Relaxed structures: CaPd5

In strained CaPd5, one Ca atom in 6 was replaced by Na, Ti or Sr. All runs used one cell of 36 atoms, in which the atoms and the lattice normal to the strained plane relaxed.

CaPd5 (P6/mmm), under +1.6% of biaxial strain in the (0001) plane, relaxed in PBEsol:
{"group": "P6/mmm", "cell": {"a": 5.341, "c": 4.338}, "sites": [["Ca", "1a", 0, 0, 0], ["Pd", "2c", "1/3", "2/3", 0], ["Pd", "3g", 0, 0.5, 0.5]]}

Na substituting for Ca in CaPd5 (P6/mmm), under +1.6% of biaxial strain in the (0001) plane, 1 in 6, relaxed in PBEsol:
{"group": "P6/mmm", "cell": {"a": 9.252, "c": 8.665}, "sites": [["Ca", "1b", 0, 0, 0.5], ["Ca", "2c", "1/3", "2/3", 0], ["Ca", "2d", "1/3", "2/3", 0.5], ["Na", "1a", 0, 0, 0], ["Pd", "6i", 0, 0.5, 0.2501], ["Pd", "6j", 0, 0.3336, 0], ["Pd", "6k", 0, 0.333, 0.5], ["Pd", "12o", 0.1672, 0.3343, 0.2499]]}

Ti substituting for Ca in CaPd5 (P6/mmm), under +1.6% of biaxial strain in the (0001) plane, 1 in 6, relaxed in PBEsol:
{"group": "P3m1", "cell": {"a": 9.252, "c": 8.632}, "sites": [["Ca", "1a", 0, 0, 0.4764], ["Ca", "1b", "1/3", "2/3", 0.0038], ["Ca", "1b", "1/3", "2/3", 0.4934], ["Ca", "1c", "2/3", "1/3", 0.0035], ["Ca", "1c", "2/3", "1/3", 0.4931], ["Pd", "3d", 0.0003, 0.5002, 0.78], ["Pd", "3d", 0.1643, 0.3285, 0.7443], ["Pd", "3d", 0.1688, 0.3375, 0.2648], ["Pd", "3d", 0.3295, 0.1647, 0.7444], ["Pd", "3d", 0.3375, 0.1687, 0.2648], ["Pd", "3d", 0.5, 0, 0.2315], ["Pd", "6e", 0, 0.2924, 0.0051], ["Pd", "6e", 0.3524, 0, 0.5053], ["Ti", "1a", 0, 0, 0.9143]]}

Sr substituting for Ca in CaPd5 (P6/mmm), under +1.6% of biaxial strain in the (0001) plane, 1 in 6, relaxed in PBEsol:
{"group": "P6/mmm", "cell": {"a": 9.252, "c": 8.686}, "sites": [["Ca", "1b", 0, 0, 0.5], ["Ca", "2c", "1/3", "2/3", 0], ["Ca", "2d", "1/3", "2/3", 0.5], ["Pd", "6i", 0, 0.5, 0.2544], ["Pd", "6j", 0, 0.3404, 0], ["Pd", "6k", 0, 0.3287, 0.5], ["Pd", "12o", 0.1673, 0.3346, 0.2483], ["Sr", "1a", 0, 0, 0]]}
